Relaxed structures: InGaPAs

In InGaPAs, a fraction x of the Ga atoms was replaced by Al. Every composition used one cell of 8 atoms with 2 of these sites, and the atoms and the lattice relaxed.

InGaPAs (Pmm2), relaxed in MS2 (GPAW):
{"group": "Pmm2", "cell": {"a": 4.069, "b": 4.091, "c": 5.823}, "sites": [["As", "1c", 0.5, 0, 0.9807], ["Ga", "1d", 0.5, 0.5, 0.7431], ["In", "1a", 0, 0, 0.258], ["P", "1b", 0, 0.5, 0.5181]]}

In2AlGaP2As2 (Fmm2), relaxed in LDA (GPAW):
{"group": "Fmm2", "cell": {"a": 8.057, "b": 8.1, "c": 11.469}, "sites": [["Al", "4a", 0, 0, 0.3797], ["As", "8c", 0, 0.2491, 0.2599], ["Ga", "4a", 0, 0, 0.878], ["In", "8b", 0.25, 0.25, 0.1206], ["P", "8d", 0.2499, 0, 0.4906]]}

In2AlGaP2As2 (Fmm2), relaxed in MS2 (GPAW):
{"group": "Fmm2", "cell": {"a": 8.127, "b": 8.181, "c": 11.62}, "sites": [["Al", "4a", 0, 0, 0.3797], ["As", "8c", 0, 0.2487, 0.2602], ["Ga", "4a", 0, 0, 0.8776], ["In", "8b", 0.25, 0.25, 0.1209], ["P", "8d", 0.2491, 0, 0.4902]]}
